Relaxed structures: Sc5Bi

Films of Sc5Bi with (010) faces were cut to different thicknesses. Each has the bulk's composition, and bare surfaces. The in-plane lattice was held at the bulk's, and all atoms relaxed.

The (010) surface of Sc5Bi (Cmmm), 7.0 Å film, relaxed in r2SCAN:
6
Lattice="4.5395 0 0 0 4.4512 0 0 0 17.8426" pbc="T T F"
Sc 0 0 6.59
Sc 2.27 2.226 6.562
Bi 2.27 0 8.921
Sc 0 2.226 8.921
Sc 0 0 11.252
Sc 2.27 2.226 11.28

The (010) surface of Sc5Bi (Cmmm), 7.0 Å film, relaxed in PBEsol:
6
Lattice="4.4845 0 0 0 4.4672 0 0 0 17.8426" pbc="T T F"
Sc 0 0 6.678
Sc 2.242 2.234 6.671
Bi 2.242 0 8.921
Sc 0 2.234 8.921
Sc 0 0 11.165
Sc 2.242 2.234 11.171

The (010) surface of Sc5Bi (Cmmm), 13.9 Å film, relaxed in r2SCAN:
12
Lattice="4.5395 0 0 0 4.4512 0 0 0 24.8057" pbc="T T F"
Sc 0 0 6.43
Sc 2.27 2.226 6.45
Sc 0 2.226 8.732
Bi 2.27 0 8.773
Sc 2.27 2.226 11.186
Sc 0 0 11.285
Sc 0 2.226 13.521
Sc 2.27 0 13.62
Bi 2.27 2.226 16.033
Sc 0 0 16.074
Sc 2.27 0 18.356
Sc 0 2.226 18.376

The (010) surface of Sc5Bi (Cmmm), 13.9 Å film, relaxed in PBEsol:
12
Lattice="4.4845 0 0 0 4.4672 0 0 0 24.8057" pbc="T T F"
Sc 0 0 6.64
Sc 2.242 2.234 6.682
Bi 2.242 0 8.904
Sc 0 2.234 8.87
Sc 2.242 2.234 11.223
Sc 0 0 11.326
Sc 0 2.234 13.48
Sc 2.242 0 13.583
Sc 0 0 15.936
Bi 2.242 2.234 15.902
Sc 2.242 0 18.123
Sc 0 2.234 18.165

The (010) surface of Sc5Bi (Cmmm), 20.9 Å film, relaxed in r2SCAN:
18
Lattice="4.5395 0 0 0 4.4512 0 0 0 31.7687" pbc="T T F"
Sc 0 0 6.31
Sc 2.27 2.226 6.336
Sc 0 2.226 8.614
Bi 2.27 0 8.653
Sc 2.27 2.226 11.058
Sc 0 0 11.162
Sc 0 2.226 13.372
Sc 2.27 0 13.489
Sc 0 0 15.884
Bi 2.27 2.226 15.884
Sc 2.27 0 18.28
Sc 0 2.226 18.397
Sc 0 0 20.607
Sc 2.27 2.226 20.711
Bi 2.27 0 23.116
Sc 0 2.226 23.155
Sc 2.27 2.226 25.433
Sc 0 0 25.459

The (010) surface of Sc5Bi (Cmmm), 20.9 Å film, relaxed in PBEsol:
18
Lattice="4.4845 0 0 0 4.4672 0 0 0 31.7687" pbc="T T F"
Sc 0 0 6.638
Sc 2.242 2.234 6.686
Bi 2.242 0 8.903
Sc 0 2.234 8.871
Sc 2.242 2.234 11.216
Sc 0 0 11.327
Sc 0 2.234 13.461
Sc 2.242 0 13.583
Sc 0 0 15.884
Bi 2.242 2.234 15.884
Sc 2.242 0 18.185
Sc 0 2.234 18.308
Sc 0 0 20.442
Sc 2.242 2.234 20.553
Bi 2.242 0 22.866
Sc 0 2.234 22.898
Sc 0 0 25.131
Sc 2.242 2.234 25.082
